Relaxed structures: NbW2

In NbW2, every Nb atom was replaced by Mo or Ta. Each began in the structure of NbW2, and the atoms and the lattice relaxed within its symmetry.

NbW2 (I4/mmm), relaxed in LDA (GPAW):
{"group": "I4/mmm", "cell": {"a": 3.159, "c": 9.524}, "sites": [["Nb", "2a", 0, 0, 0], ["W", "4e", 0, 0, 0.3302]]}

NbW2 (I4/mmm), relaxed in SCAN (VASP):
{"group": "I4/mmm", "cell": {"a": 3.184, "c": 9.624}, "sites": [["Nb", "2a", 0, 0, 0], ["W", "4e", 0, 0, 0.3281]]}

MoW2 (I4/mmm), relaxed in LDA (GPAW):
{"group": "I4/mmm", "cell": {"a": 3.123, "c": 9.369}, "sites": [["Mo", "2a", 0, 0, 0], ["W", "4e", 0, 0, 0.3333]]}

MoW2 (I4/mmm), relaxed in SCAN (VASP):
{"group": "I4/mmm", "cell": {"a": 3.141, "c": 9.423}, "sites": [["Mo", "2a", 0, 0, 0], ["W", "4e", 0, 0, 0.3327]]}

TaW2 (I4/mmm), relaxed in SCAN (VASP):
{"group": "I4/mmm", "cell": {"a": 3.172, "c": 9.579}, "sites": [["Ta", "2a", 0, 0, 0], ["W", "4e", 0, 0, 0.3289]]}

MoW2 (I4/mmm), held on the lattice of NbW2, relaxed in LDA (GPAW):
{"group": "I4/mmm", "cell": {"a": 3.159, "c": 9.523}, "sites": [["Mo", "2a", 0, 0, 0], ["W", "4e", 0, 0, 0.3331]]}

MoW2 (I4/mmm), held on the lattice of NbW2, relaxed in SCAN (VASP):
{"group": "I4/mmm", "cell": {"a": 3.184, "c": 9.624}, "sites": [["Mo", "2a", 0, 0, 0], ["W", "4e", 0, 0, 0.3324]]}
